Relaxed structures: Sr4SnO6

One point defect at a time was put into Sr4SnO6: Sr vacancy (6-fold site); Sr interstitial; H interstitial. The perfect cell has 44 atoms. Its lattice was held, and the atoms relaxed.

Sr4SnO6 (R-3c), relaxed in r2SCAN:
{"group": "R-3c", "cell": {"a": 9.895, "c": 12.045}, "sites": [["O", "36f", 0.0276, 0.1851, 0.8987], ["Sn", "6b", 0, 0, 0], ["Sr", "6a", 0, 0, 0.25], ["Sr", "18e", 0, 0.3598, 0.75]]}

Sr4SnO6 (R-3c), relaxed in PBEsol:
{"group": "R-3c", "cell": {"a": 9.838, "c": 11.966}, "sites": [["O", "36f", 0.0278, 0.1865, 0.8979], ["Sn", "6b", 0, 0, 0], ["Sr", "6a", 0, 0, 0.25], ["Sr", "18e", 0, 0.3597, 0.75]]}

A neutral Sr vacancy (6-fold site) in Sr4SnO6 (R-3c), 44-atom cell, spin-polarized, relaxed in r2SCAN:
{"group": "R32", "cell": {"a": 9.895, "c": 24.089}, "sites": [["O", "18f", 0.0245, 0.1831, 0.6744], ["O", "18f", 0.0279, 0.8432, 0.9251], ["O", "18f", 0.0288, 0.837, 0.4228], ["O", "18f", 0.0293, 0.1853, 0.1764], ["Sn", "6c", 0, 0, 0.126], ["Sn", "6c", 0, 0, 0.3811], ["Sr", "3a", 0, 0, 0], ["Sr", "6c", 0, 0, 0.2517], ["Sr", "9d", 0, 0.6406, 0], ["Sr", "9e", 0, 0.6581, 0.5], ["Sr", "18f", 0.0037, 0.3621, 0.2474]]}

A neutral Sr vacancy (6-fold site) in Sr4SnO6 (R-3c), 44-atom cell, spin-polarized, relaxed in PBEsol:
{"group": "R32", "cell": {"a": 9.838, "c": 23.931}, "sites": [["O", "18f", 0.0259, 0.1852, 0.6749], ["O", "18f", 0.0274, 0.8417, 0.9255], ["O", "18f", 0.0293, 0.1866, 0.1768], ["O", "18f", 0.0304, 0.8362, 0.4229], ["Sn", "6c", 0, 0, 0.1261], ["Sn", "6c", 0, 0, 0.3811], ["Sr", "3a", 0, 0, 0], ["Sr", "6c", 0, 0, 0.252], ["Sr", "9d", 0, 0.6401, 0], ["Sr", "9e", 0, 0.6584, 0.5], ["Sr", "18f", 0.0033, 0.3615, 0.2479]]}

A neutral Sr interstitial in Sr4SnO6 (R-3c), 44-atom cell, relaxed in r2SCAN:
45
Lattice="0 5.7128 8.0298 4.9474 2.8564 -8.0298 -4.9474 2.8564 -8.0298" pbc="T T T"
Sr -0.286 6.025 -13.06
O 1.682 5.767 -11.485
O -0.711 4.244 -11.311
O -0.756 7.322 -11.197
Sn 0.104 5.739 -10.106
O 1.034 7.175 -8.952
O -1.605 5.822 -8.864
O 0.959 4.37 -8.824
Sr 0.101 5.787 -7.075
Sr -3.58 5.726 -7.02
Sr 1.846 2.65 -6.931
O 3.965 4.238 -6.909
O -3.203 2.971 -6.705
O -0.409 9.741 -6.706
O 1.071 4.379 -5.277
O -1.647 5.494 -5.324
O 0.659 7.255 -5.239
Sr -1.228 3.057 -5.148
Sr -1.814 8.279 -5.048
Sr 3.117 6.153 -4.889
Sr 1.39 9.475 -4.834
Sn 0.017 5.687 -4.029
O 2.909 8.285 -3.779
Sr -3.163 5.489 -3.153
Sr 1.792 3.112 -2.971
O -0.625 4.027 -2.909
O -1.079 6.95 -2.813
O 1.653 5.725 -2.721
Sr 1.258 8.126 -2.163
O -3.798 7.27 -1.288
O 0.715 1.552 -1.174
Sr -1.709 2.53 -1.074
Sr -1.79 8.89 -1.124
Sr -0.007 5.508 -1.004
Sr 3.591 5.649 -0.976
O 3.332 8.151 -0.972
Sn -4.853 8.511 0.047
O -0.314 7.56 0.211
Sr -2.941 5.9 0.433
O -1.125 4.237 0.643
O 1.698 5.415 0.791
Sn -0.022 5.808 1.991
O 0.664 4.104 3.204
O 1.35 7.133 3.296
Sr 0.052 5.735 5.007

A neutral Sr interstitial in Sr4SnO6 (R-3c), 44-atom cell, relaxed in PBEsol:
45
Lattice="0 5.6802 7.977 4.9192 2.8401 -7.977 -4.9192 2.8401 -7.977" pbc="T T T"
Sr -0.288 5.999 -12.975
O 1.685 5.745 -11.419
O -0.695 4.195 -11.252
O -0.767 7.285 -11.124
Sn 0.101 5.697 -10.04
O 1.023 7.137 -8.883
O 0.964 4.327 -8.753
O -1.61 5.773 -8.797
Sr -3.562 5.7 -6.97
Sr 0.094 5.745 -7.028
Sr 1.836 2.633 -6.887
O 3.931 4.23 -6.864
O -0.418 9.676 -6.656
O -3.178 2.949 -6.643
O -1.651 5.463 -5.295
O 1.069 4.345 -5.248
O 0.659 7.228 -5.221
Sr -1.225 3.049 -5.103
Sr -1.809 8.234 -5.02
Sr 3.101 6.121 -4.865
Sr 1.373 9.44 -4.81
Sn 0.018 5.662 -4.001
O 2.906 8.25 -3.789
Sr -3.145 5.458 -3.126
Sr 1.776 3.099 -2.947
O -0.62 3.998 -2.875
O -1.079 6.923 -2.78
O 1.661 5.701 -2.694
Sr 1.267 8.084 -2.171
O -3.757 7.22 -1.288
O 0.713 1.554 -1.176
Sr -1.697 2.52 -1.064
Sr -1.775 8.829 -1.114
Sr -0.004 5.485 -0.993
Sr 3.567 5.608 -0.963
O 3.308 8.093 -0.985
Sn -4.824 8.462 0.046
O -0.317 7.514 0.232
Sr -2.938 5.857 0.439
O -1.132 4.214 0.633
O 1.703 5.375 0.774
Sn -0.036 5.79 1.978
O 0.659 4.059 3.195
O 1.352 7.102 3.285
Sr 0.062 5.695 4.971

A neutral H interstitial in Sr4SnO6 (R-3c), 44-atom cell, relaxed in r2SCAN:
45
Lattice="0 5.7128 8.0298 4.9474 2.8564 -8.0298 -4.9474 2.8564 -8.0298" pbc="T T T"
Sr -0.03 5.729 -13.039
O -1.066 4.34 -11.24
O 1.686 5.539 -11.239
O -0.658 7.326 -11.236
Sn -0.05 5.703 -10.057
H 1.021 8.252 -8.946
O 0.71 4.228 -8.77
O -1.688 5.974 -8.779
O 1.103 7.27 -8.737
Sn -0.008 11.369 -8.008
Sr 1.779 2.64 -6.99
Sr -3.566 5.693 -7.033
Sr 0.019 5.772 -6.997
O -3.256 3.027 -6.781
O 3.915 4.21 -6.819
Sr 1.83 8.901 -6.774
O -0.686 9.829 -6.762
O -1.669 5.465 -5.263
O 1.068 4.374 -5.221
O 0.664 7.324 -5.185
Sr -1.336 2.856 -4.993
Sr 3.166 5.939 -5.011
Sr -1.777 8.346 -5.007
Sn 0.014 5.72 -3.99
Sr -3.127 5.433 -3.198
Sr 1.755 3.063 -3.002
Sr 1.399 8.573 -2.965
O -0.643 4.105 -2.79
O -1.104 7.05 -2.795
O 1.662 5.965 -2.742
O 0.704 1.495 -1.221
O -3.931 7.028 -1.17
O 3.251 8.33 -1.217
Sr -1.751 2.586 -0.999
Sr -0.101 5.705 -0.978
Sr 3.418 5.729 -0.992
Sr -1.792 8.778 -0.972
O -1.097 4.366 0.836
O 1.663 5.466 0.774
O -0.649 7.314 0.829
Sn 0.017 5.703 2.03
O 0.669 4.092 3.213
O -1.664 5.949 3.309
O 1.064 7.049 3.258
Sr 0.041 5.628 5.042

A neutral H interstitial in Sr4SnO6 (R-3c), 44-atom cell, relaxed in PBEsol:
45
Lattice="0 5.6802 7.977 4.9192 2.8401 -7.977 -4.9192 2.8401 -7.977" pbc="T T T"
Sr -0.026 5.69 -12.951
O -1.052 4.303 -11.168
O 1.691 5.519 -11.171
O -0.671 7.289 -11.177
Sn -0.042 5.683 -9.985
H 1.001 8.272 -8.902
O 0.723 4.206 -8.703
O -1.69 5.933 -8.712
O 1.073 7.249 -8.687
Sn -0.01 11.301 -7.951
Sr -3.541 5.656 -6.986
Sr 0.022 5.747 -6.95
Sr 1.769 2.629 -6.943
O 3.891 4.198 -6.761
O -3.221 2.999 -6.726
Sr 1.819 8.843 -6.729
O -0.693 9.759 -6.703
O 1.073 4.34 -5.199
O -1.672 5.426 -5.242
O 0.663 7.298 -5.157
Sr -1.325 2.839 -4.96
Sr 3.149 5.9 -4.977
Sr -1.767 8.298 -4.968
Sn 0.015 5.686 -3.962
Sr -3.107 5.393 -3.182
Sr 1.75 3.04 -2.983
Sr 1.391 8.528 -2.946
O -0.636 4.063 -2.759
O -1.115 7.016 -2.764
O 1.665 5.942 -2.711
O 0.714 1.487 -1.225
O -3.911 6.947 -1.176
O 3.219 8.281 -1.217
Sr -1.74 2.572 -0.991
Sr -0.1 5.672 -0.972
Sr 3.398 5.691 -0.983
Sr -1.775 8.734 -0.965
O -1.113 4.336 0.819
O 1.665 5.417 0.758
O -0.638 7.29 0.81
Sn 0.017 5.669 2.015
O 0.663 4.049 3.2
O 1.072 7.013 3.25
O -1.668 5.927 3.3
Sr 0.038 5.589 5.009
